ZrAgSn (F-43m)

This crystal was derived from ScAgSn (F-43m) by replacing Sc by Zr.

Structure relaxed by PBEsol in our DFT code. Relaxed separately: the hybrid HSE06 (our DFT code) and the machine-learned potential PET-OMat-S.

Computing times, on virtual CPUs of a shared AMD EPYC server
Method | k-points | One run
PBEsol (our DFT code) | 9×9×9 | 18 s on 1 CPU
r2SCAN (our DFT code) | 9×9×9 | 14 s on 1 CPU
OFR2 (VASP) | 9×9×9 | not given
HSE06 (our DFT code) | 7×7×7 | 42 s on 2 CPUs
PET-OMat-S | n/a | under 1 s on 1 CPU
One run is the wall time to compute the 3-atom cell from scratch, at fixed geometry with those k-points, plus any analysis of its bands, orbitals and charges, which differs between methods.

The plasma energy is the unscreened one, from the bands' slopes on the Fermi surface, which was sampled on a fine grid of its own, and not on the k-mesh. It is not the plasmon's energy, which is shifted by transitions between bands. Among metals that have been measured, Drude fits to optical data mostly come within 10% of such values for simple and noble metals. They are up to about 40% lower for transition metals and their compounds, and lower still for strongly correlated ones. The product ρλ of resistivity and mean free path follows from the Fermi surface alone, which was sampled on a fine grid of its own, and not on the k-mesh. It assumes one mean free path λ for all electrons, and gives neither ρ nor λ by itself. The smaller it is, the less resistivity a thin film's or wire's surfaces add. As a guide to real films it is rough: among metals that have been measured, fits to resistivity against thickness match it for some, and are larger for most, at times tenfold. HSE06 tends to make a metal's bands too wide and its moments too large, so a GGA is often nearer to measurement.

Cubic, F-43m (No. 216), with a = 6.434 Å
Zr 4a (0, 0, 0)
Ag 4c (1/4, 1/4, 1/4)
Sn 4b (0, 0, 1/2)

At 0 K, HSE06 finds no imaginary vibration at the zone centre.

Property | PBEsol | HSE06 | PET-OMat-S
Formation energy (eV/atom) | −0.144 | −0.086 | −0.095
Volume per atom (Å³) | 22.19 | 22.62 | 23.05
Drude plasma energy (mean over directions), in eV | 4.05 | n/a | n/a
Resistivity times mean free path, ρλ (mean over directions), in 10⁻¹⁶ Ω m² | 14.2 | n/a | n/a
Bulk modulus (GPa) | 106 | 103 | 92

It has no band gap in PBEsol, and the states at the Fermi level are mainly Zr d. It has none in HSE06 either.